WCrO6 (Amm2)

The starting structure is that of CrO3 (Ama2), with 1/2 of the Cr replaced by W in one ordered arrangement.

Method
rev-vdW-DF2: plane-wave DFT (VASP), gave the structure
SCAN: meta-GGA DFT (VASP), at the rev-vdW-DF2 geometry

Computing times, on virtual CPUs of a shared server
Method | k-points | One run
rev-vdW-DF2 (VASP) | 9×5×9 | 2.7 min on 4 CPUs
SCAN (VASP) | 9×5×9 | 3.6 min on 2 CPUs
One run is the wall time to compute the 8-atom cell from scratch, at fixed geometry with those k-points, plus any analysis of its bands, orbitals and charges, which differs between methods.

A machine-learned potential finds that this structure, once disturbed, distorts and gains at least 24 meV per atom. The properties listed below are for a state with no moment on Cr. Spin-orbit coupling is left out of the properties listed below, though the crystal holds W.

Properties
Property | Method and value
Band gap (eV) | rev-vdW-DF2 gives 0.97, SCAN gives 1.08
Formation energy (eV/atom) | rev-vdW-DF2 gives −1.946
Volume per atom (Å³) | rev-vdW-DF2 gives 13.58
Harmonic-mean electron mass (m_e) | rev-vdW-DF2 gives 0.541
Harmonic-mean hole mass (m_e) | rev-vdW-DF2 gives 1.55

In rev-vdW-DF2 the gap is indirect; the valence edge is mainly O p; the conduction edge is mainly Cr d and W d.

Structure
The crystal is orthorhombic (Amm2). Its primitive cell in extended XYZ format, in Å:
8
Lattice="3.7801 0 0.9763 0 7.1276 0 -1.0184 0 3.769" pbc="T T T"
O -0.519 0 3.84
O 1.87 0 2.427
O 1.755 3.564 2.393
O 0.472 3.564 0.189
O 1.438 1.884 4.278
O 1.438 5.244 4.278
Cr 1.942 3.564 0.809
W 2.209 0 0.653

Cr has 4 O at 1.60 to 1.78 Å; W has 6 O at 1.81 to 2.11 Å.